Relaxed structures: LiHSe

A uniaxial stress strained LiHSe along [001]. Positive strain is tensile. Indices refer to the conventional cell of the ordered crystal (Cc). The atoms and the rest of the lattice relaxed, so that the only stress is the imposed one.

LiHSe (Cc), relaxed in optB88-vdW (VASP):
{"group": "Cc", "cell": {"a": 5.844, "b": 5.847, "c": 6.397, "beta": 94.06}, "sites": [["H", "4a", 0.0599, 0.4347, 0.6968], ["Li", "4a", 0.0026, 0.0213, 0.0002], ["Se", "4a", 0.2404, 0.2602, 0.7496]]}

LiHSe (Cc), -1.6% uniaxial strain along [001], relaxed in HSE06 (our DFT code):
{"group": "Cc", "cell": {"a": 5.894, "b": 5.895, "c": 6.293, "beta": 93.27}, "sites": [["H", "4a", 0.0627, 0.4324, 0.7017], ["Li", "4a", 0.0014, 0.0168, 0.9977], ["Se", "4a", 0.2387, 0.2603, 0.7472]]}

LiHSe (Cc), -1.6% uniaxial strain along [001], relaxed in PBEsol (our DFT code):
{"group": "Cc", "cell": {"a": 5.796, "b": 5.769, "c": 6.263, "beta": 94.97}, "sites": [["H", "4a", 0.0596, 0.4359, 0.6894], ["Li", "4a", 0.0026, 0.0256, 0.004], ["Se", "4a", 0.2406, 0.2604, 0.7532]]}

LiHSe (Cc), -1.6% uniaxial strain along [001], relaxed in r2SCAN (our DFT code):
{"group": "Cc", "cell": {"a": 5.889, "b": 5.888, "c": 6.278, "beta": 93.6}, "sites": [["H", "4a", 0.0629, 0.4319, 0.699], ["Li", "4a", 0.001, 0.0186, 0.9991], ["Se", "4a", 0.2389, 0.2602, 0.7485]]}

LiHSe (Cc), -1.6% uniaxial strain along [001], relaxed in optB88-vdW (VASP):
{"group": "Cc", "cell": {"a": 5.87, "b": 5.876, "c": 6.295, "beta": 94.03}, "sites": [["H", "4a", 0.0602, 0.4338, 0.6964], ["Li", "4a", 0.0025, 0.0211, 0.0005], ["Se", "4a", 0.24, 0.2603, 0.7497]]}

LiHSe (Cc), -1.6% uniaxial strain along [001], relaxed in MS1 (VASP) (doubtful: the cells may differ in a second way, such as a distortion that only some of them made, so their differences needn't come from the stated change):
{"group": "Cc", "cell": {"a": 5.884, "b": 5.945, "c": 6.268, "beta": 90.78}, "sites": [["H", "4a", 0.441, 0.0637, 0.7386], ["Li", "4a", 0.4944, 0.495, 0.4792], ["Se", "4a", 0.2618, 0.2354, 0.7288]]}

LiHSe (Cc), -0.8% uniaxial strain along [001], relaxed in HSE06 (our DFT code):
{"group": "Cc", "cell": {"a": 5.879, "b": 5.883, "c": 6.345, "beta": 93.27}, "sites": [["H", "4a", 0.0624, 0.4328, 0.7019], ["Li", "4a", 0.0015, 0.0168, 0.9976], ["Se", "4a", 0.2389, 0.2604, 0.7471]]}

LiHSe (Cc), -0.8% uniaxial strain along [001], relaxed in PBEsol (our DFT code):
{"group": "Cc", "cell": {"a": 5.781, "b": 5.755, "c": 6.314, "beta": 94.95}, "sites": [["H", "4a", 0.0594, 0.4363, 0.6899], ["Li", "4a", 0.0026, 0.0256, 0.0038], ["Se", "4a", 0.2408, 0.2603, 0.753]]}

LiHSe (Cc), -0.8% uniaxial strain along [001], relaxed in r2SCAN (our DFT code):
{"group": "Cc", "cell": {"a": 5.877, "b": 5.874, "c": 6.33, "beta": 93.61}, "sites": [["H", "4a", 0.0627, 0.4319, 0.6991], ["Li", "4a", 0.0009, 0.0186, 0.999], ["Se", "4a", 0.2391, 0.2598, 0.7485]]}

LiHSe (Cc), -0.8% uniaxial strain along [001], relaxed in optB88-vdW (VASP):
{"group": "Cc", "cell": {"a": 5.853, "b": 5.865, "c": 6.346, "beta": 94.02}, "sites": [["H", "4a", 0.0598, 0.434, 0.6969], ["Li", "4a", 0.0027, 0.021, 0.0002], ["Se", "4a", 0.2403, 0.2603, 0.7495]]}

LiHSe (Cc), -0.8% uniaxial strain along [001], relaxed in MS1 (VASP) (doubtful: the cells may differ in a second way, such as a distortion that only some of them made, so their differences needn't come from the stated change):
{"group": "Cc", "cell": {"a": 5.878, "b": 5.926, "c": 6.319, "beta": 90.79}, "sites": [["H", "4a", 0.4409, 0.063, 0.7389], ["Li", "4a", 0.4945, 0.4951, 0.479], ["Se", "4a", 0.2618, 0.2356, 0.7287]]}

LiHSe (Cc), +0.8% uniaxial strain along [001], relaxed in HSE06 (our DFT code):
{"group": "Cc", "cell": {"a": 5.856, "b": 5.857, "c": 6.447, "beta": 93.2}, "sites": [["H", "4a", 0.062, 0.4336, 0.7032], ["Li", "4a", 0.0016, 0.0165, 0.9969], ["Se", "4a", 0.2392, 0.2602, 0.7465]]}

LiHSe (Cc), +0.8% uniaxial strain along [001], relaxed in PBEsol (our DFT code):
{"group": "Cc", "cell": {"a": 5.753, "b": 5.729, "c": 6.416, "beta": 94.91}, "sites": [["H", "4a", 0.0588, 0.437, 0.6909], ["Li", "4a", 0.0028, 0.0254, 0.0031], ["Se", "4a", 0.2412, 0.2601, 0.7525]]}

LiHSe (Cc), +0.8% uniaxial strain along [001], relaxed in r2SCAN (our DFT code):
{"group": "Cc", "cell": {"a": 5.854, "b": 5.847, "c": 6.432, "beta": 93.56}, "sites": [["H", "4a", 0.0623, 0.4332, 0.7005], ["Li", "4a", 0.0011, 0.0182, 0.9982], ["Se", "4a", 0.2394, 0.2599, 0.7479]]}

LiHSe (Cc), +0.8% uniaxial strain along [001], relaxed in optB88-vdW (VASP):
{"group": "Cc", "cell": {"a": 5.828, "b": 5.836, "c": 6.449, "beta": 94.04}, "sites": [["H", "4a", 0.0595, 0.4349, 0.697], ["Li", "4a", 0.0027, 0.0212, 0.0001], ["Se", "4a", 0.2406, 0.2602, 0.7495]]}

LiHSe (Cc), +0.8% uniaxial strain along [001], relaxed in MN15 (VASP):
{"group": "Cc", "cell": {"a": 5.796, "b": 5.901, "c": 6.378, "beta": 93.86}, "sites": [["H", "4a", 0.0564, 0.4323, 0.6992], ["Li", "4a", 0.0076, 0.0187, 0.9997], ["Se", "4a", 0.2388, 0.2649, 0.7477]]}

LiHSe (Cc), +1.6% uniaxial strain along [001], relaxed in HSE06 (our DFT code):
{"group": "Cc", "cell": {"a": 5.843, "b": 5.846, "c": 6.499, "beta": 93.23}, "sites": [["H", "4a", 0.0617, 0.4342, 0.7033], ["Li", "4a", 0.0017, 0.0166, 0.9968], ["Se", "4a", 0.2393, 0.2604, 0.7465]]}

LiHSe (Cc), +1.6% uniaxial strain along [001], relaxed in PBEsol (our DFT code):
{"group": "Cc", "cell": {"a": 5.739, "b": 5.716, "c": 6.466, "beta": 94.89}, "sites": [["H", "4a", 0.0585, 0.4374, 0.6915], ["Li", "4a", 0.0028, 0.0253, 0.0028], ["Se", "4a", 0.2414, 0.26, 0.7523]]}

LiHSe (Cc), +1.6% uniaxial strain along [001], relaxed in r2SCAN (our DFT code):
{"group": "Cc", "cell": {"a": 5.841, "b": 5.835, "c": 6.483, "beta": 93.59}, "sites": [["H", "4a", 0.0621, 0.4338, 0.7007], ["Li", "4a", 0.0012, 0.0183, 0.9981], ["Se", "4a", 0.2395, 0.2601, 0.7478]]}

LiHSe (Cc), +1.6% uniaxial strain along [001], relaxed in optB88-vdW (VASP):
{"group": "Cc", "cell": {"a": 5.818, "b": 5.821, "c": 6.5, "beta": 94.04}, "sites": [["H", "4a", 0.0594, 0.4354, 0.6976], ["Li", "4a", 0.0027, 0.0211, 0.9997], ["Se", "4a", 0.2407, 0.2601, 0.7492]]}

LiHSe (Cc), +1.6% uniaxial strain along [001], relaxed in MS1 (VASP) (doubtful: the cells may differ in a second way, such as a distortion that only some of them made, so their differences needn't come from the stated change):
{"group": "Cc", "cell": {"a": 5.86, "b": 5.871, "c": 6.463, "beta": 92.52}, "sites": [["H", "4a", 0.059, 0.4378, 0.7112], ["Li", "4a", 0.0056, 0.0152, 0.9929], ["Se", "4a", 0.2382, 0.2644, 0.7424]]}

LiHSe (Cc), +1.6% uniaxial strain along [001], relaxed in MN15 (VASP):
{"group": "Cc", "cell": {"a": 5.799, "b": 5.875, "c": 6.429, "beta": 93.84}, "sites": [["H", "4a", 0.0572, 0.4334, 0.6994], ["Li", "4a", 0.007, 0.0186, 0.9995], ["Se", "4a", 0.2387, 0.2646, 0.7477]]}

LiHSe (Cc), +1.6% uniaxial strain along [001], other dimensions held, relaxed in HSE06 (our DFT code):
{"group": "Cc", "cell": {"a": 5.873, "b": 5.865, "c": 6.498, "beta": 93.28}, "sites": [["H", "4a", 0.0626, 0.4336, 0.7035], ["Li", "4a", 0.0012, 0.0165, 0.9967], ["Se", "4a", 0.239, 0.2601, 0.7464]]}

LiHSe (Cc), +1.6% uniaxial strain along [001], other dimensions held, relaxed in PBEsol (our DFT code):
{"group": "Cc", "cell": {"a": 5.766, "b": 5.743, "c": 6.466, "beta": 95.01}, "sites": [["H", "4a", 0.0591, 0.4363, 0.6914], ["Li", "4a", 0.0025, 0.0255, 0.0029], ["Se", "4a", 0.2413, 0.2599, 0.7523]]}

LiHSe (Cc), +1.6% uniaxial strain along [001], other dimensions held, relaxed in r2SCAN (our DFT code):
{"group": "Cc", "cell": {"a": 5.874, "b": 5.852, "c": 6.483, "beta": 93.59}, "sites": [["H", "4a", 0.0631, 0.4334, 0.7009], ["Li", "4a", 0.0006, 0.0182, 0.998], ["Se", "4a", 0.2391, 0.2598, 0.7477]]}

LiHSe (Cc), +1.6% uniaxial strain along [001], other dimensions held, relaxed in optB88-vdW (VASP):
{"group": "Cc", "cell": {"a": 5.843, "b": 5.849, "c": 6.5, "beta": 94.15}, "sites": [["H", "4a", 0.0599, 0.4344, 0.6975], ["Li", "4a", 0.0024, 0.0213, 0.9998], ["Se", "4a", 0.2405, 0.26, 0.7493]]}

LiHSe (Cc), +1.6% uniaxial strain along [001], other dimensions held, relaxed in MN15 (VASP):
{"group": "Cc", "cell": {"a": 5.813, "b": 5.908, "c": 6.429, "beta": 93.83}, "sites": [["H", "4a", 0.057, 0.4319, 0.6998], ["Li", "4a", 0.0071, 0.0182, 0.9994], ["Se", "4a", 0.2387, 0.2645, 0.7474]]}
